Relaxed structures: Ti2VC2N

In Ti2VC2N, every V atom was replaced by Nb or Hf. Each began in the structure of Ti2VC2N, and the atoms and the lattice relaxed within its symmetry.

Ti2VC2N (I4mm), relaxed in LDA (VASP):
{"group": "I4mm", "cell": {"a": 2.948, "c": 12.594}, "sites": [["C", "2a", 0, 0, 0.1685], ["C", "2a", 0, 0, 0.8336], ["N", "2a", 0, 0, 0.4986], ["Ti", "2a", 0, 0, 0.0005], ["Ti", "2a", 0, 0, 0.6677], ["V", "2a", 0, 0, 0.3311]]}

Ti2VC2N (I4mm), relaxed in r2SCAN (our DFT code):
{"group": "I4mm", "cell": {"a": 2.985, "c": 12.796}, "sites": [["C", "2a", 0, 0, 0.1681], ["C", "2a", 0, 0, 0.8338], ["N", "2a", 0, 0, 0.4989], ["Ti", "2a", 0, 0, 0.0004], ["Ti", "2a", 0, 0, 0.6687], ["V", "2a", 0, 0, 0.33]]}

Ti2NbC2N (I4mm), relaxed in LDA (VASP):
{"group": "I4mm", "cell": {"a": 3.045, "c": 12.878}, "sites": [["C", "2a", 0, 0, 0.1642], ["C", "2a", 0, 0, 0.8338], ["N", "2a", 0, 0, 0.5026], ["Nb", "2a", 0, 0, 0.3322], ["Ti", "2a", 0, 0, 0.0033], ["Ti", "2a", 0, 0, 0.6639]]}

Ti2HfC2N (I4mm), relaxed in LDA (VASP):
{"group": "I4mm", "cell": {"a": 3.095, "c": 12.977}, "sites": [["C", "2a", 0, 0, 0.1613], ["C", "2a", 0, 0, 0.8351], ["Hf", "2a", 0, 0, 0.3345], ["N", "2a", 0, 0, 0.5038], ["Ti", "2a", 0, 0, 0.0028], ["Ti", "2a", 0, 0, 0.6625]]}

Ti2HfC2N (I4mm), held on the lattice of Ti2VC2N, relaxed in PBEsol (our DFT code):
{"group": "I4mm", "cell": {"a": 2.966, "c": 12.683}, "sites": [["C", "2a", 0, 0, 0.1616], ["C", "2a", 0, 0, 0.8348], ["Hf", "2a", 0, 0, 0.334], ["N", "2a", 0, 0, 0.5038], ["Ti", "2a", 0, 0, 0.0023], ["Ti", "2a", 0, 0, 0.6634]]}

Ti2HfC2N (I4mm), held on the lattice of Ti2VC2N, relaxed in LDA (VASP):
{"group": "I4mm", "cell": {"a": 2.948, "c": 12.594}, "sites": [["C", "2a", 0, 0, 0.1616], ["C", "2a", 0, 0, 0.8348], ["Hf", "2a", 0, 0, 0.3342], ["N", "2a", 0, 0, 0.5038], ["Ti", "2a", 0, 0, 0.0023], ["Ti", "2a", 0, 0, 0.6634]]}

Ti2HfC2N (I4mm), held on the lattice of Ti2VC2N, relaxed in r2SCAN (our DFT code):
{"group": "I4mm", "cell": {"a": 2.985, "c": 12.796}, "sites": [["C", "2a", 0, 0, 0.1615], ["C", "2a", 0, 0, 0.8352], ["Hf", "2a", 0, 0, 0.3337], ["N", "2a", 0, 0, 0.5037], ["Ti", "2a", 0, 0, 0.0025], ["Ti", "2a", 0, 0, 0.6634]]}
